Relaxed structures: ThPt2Si2

In ThPt2Si2, a fraction x of the Th atoms was replaced by La. Every composition used one cell of 10 atoms with 2 of these sites, and the atoms and the lattice relaxed.

ThPt2Si2 (Fmmm), relaxed in PBEsol (our DFT code):
{"group": "Fmmm", "cell": {"a": 5.94, "b": 5.958, "c": 9.939}, "sites": [["Pt", "8f", 0.25, 0.25, 0.25], ["Si", "8i", 0, 0, 0.381], ["Th", "4a", 0, 0, 0]]}

ThPt2Si2 (Fmmm), relaxed in r2SCAN+SOC (our DFT code):
{"group": "Fmmm", "cell": {"a": 5.999, "b": 6.031, "c": 9.906}, "sites": [["Pt", "8f", 0.25, 0.25, 0.25], ["Si", "8i", 0, 0, 0.3795], ["Th", "4a", 0, 0, 0]]}

ThPt2Si2 (Fmmm), relaxed in MS0 (VASP):
{"group": "Fmmm", "cell": {"a": 5.947, "b": 5.992, "c": 9.829}, "sites": [["Pt", "8f", 0.25, 0.25, 0.25], ["Si", "8i", 0, 0, 0.38], ["Th", "4a", 0, 0, 0]]}

ThPt2Si2 (Fmmm), relaxed in HSE06 (our DFT code):
{"group": "Fmmm", "cell": {"a": 5.986, "b": 6.021, "c": 9.896}, "sites": [["Pt", "8f", 0.25, 0.25, 0.25], ["Si", "8i", 0, 0, 0.3795], ["Th", "4a", 0, 0, 0]]}

LaThPt4Si4 (Cmmm), relaxed in r2SCAN+SOC (our DFT code):
{"group": "Cmmm", "cell": {"a": 5.97, "b": 9.938, "c": 6.095}, "sites": [["La", "2a", 0, 0, 0], ["Pt", "8m", 0.25, 0.25, 0.2543], ["Si", "4i", 0, 0.3777, 0], ["Si", "4j", 0, 0.1208, 0.5], ["Th", "2c", 0, 0.5, 0.5]]}

LaThPt4Si4 (Cmmm), relaxed in MS0 (VASP) (doubtful: it relaxed to a cell whose proportions differ from the given one's by over 8%):
{"group": "Cmmm", "cell": {"a": 5.632, "b": 9.904, "c": 6.351}, "sites": [["La", "2a", 0, 0, 0], ["Pt", "8m", 0.25, 0.25, 0.2569], ["Si", "4i", 0, 0.3764, 0], ["Si", "4j", 0, 0.1195, 0.5], ["Th", "2c", 0, 0.5, 0.5]]}

LaThPt4Si4 (Cmmm), relaxed in HSE06 (our DFT code):
{"group": "Cmmm", "cell": {"a": 5.984, "b": 9.893, "c": 6.08}, "sites": [["La", "2a", 0, 0, 0], ["Pt", "8m", 0.25, 0.25, 0.2545], ["Si", "4i", 0, 0.3777, 0], ["Si", "4j", 0, 0.1211, 0.5], ["Th", "2c", 0, 0.5, 0.5]]}

LaPt2Si2 (Fmmm), relaxed in PBEsol (our DFT code):
{"group": "Fmmm", "cell": {"a": 6.004, "b": 6.005, "c": 9.937}, "sites": [["La", "4a", 0, 0, 0], ["Pt", "8f", 0.25, 0.25, 0.25], ["Si", "8i", 0, 0, 0.3776]]}
